Mg4HgO5 (R-3m)

This crystal was built from Mg4ZnO5 (R-3m; itself made from MgO by substitution) by replacing Zn by Hg.

How was it computed?
The geometry is from PBE (420 eV cutoff) under symmetry constraints. Single-point runs followed with r2SCAN. Values from the machine-learned potential MACE-MPA-0 follow a separate relaxation.

Computing times, on virtual CPUs of a shared Intel Xeon (Granite Rapids) server
Method | k-points | One run
PBE | 12×12×12 | 2.1 min on 1 CPU
r2SCAN | 12×12×12 | 3 min on 1 CPU
MACE-MPA-0 | n/a | under 1 s on 1 CPU
One run is the wall time to compute the 10-atom cell from scratch, at fixed geometry with those k-points, plus any analysis of its bands, orbitals and charges, which differs between methods.

A machine-learned potential finds that this structure, once disturbed, distorts and gains at least 58 meV per atom. Spin-orbit coupling is left out of the properties listed below, though the crystal holds Hg.

Where are the atoms?
data_Mg4HgO5
_symmetry_space_group_name_H-M 'R-3m'
_symmetry_Int_Tables_number 166
_cell_length_a 3.079
_cell_length_b 3.079
_cell_length_c 38.89
_cell_angle_alpha 90
_cell_angle_beta 90
_cell_angle_gamma 120
loop_
_atom_site_label
_atom_site_fract_x
_atom_site_fract_y
_atom_site_fract_z
O1 0 0 0
O2 0 0 0.3959
O3 0 0 0.2101
Mg1 0 0 0.302
Mg2 0 0 0.0942
Hg1 0 0 0.5

Mg has 6 O at 2.11 to 2.16 Å; Hg has 6 O at 2.45 Å.

What does the calculation predict?
Method | Band gap (eV) | Formation energy (eV/atom) | Volume per atom (Å³) | Harmonic-mean electron mass (m_e)
PBE | 1.26 | −2.119 | 10.64 | 0.369
MACE-MPA-0 | n/a | −2.278 | 10.63 | n/a
r2SCAN | 1.57 | n/a | n/a | 0.463

In PBE the valence edge is mainly O p; the conduction edge is mainly O p and Hg s.

What is known of its stability?
At 0 K, MACE-MPA-0 finds it unstable against strain.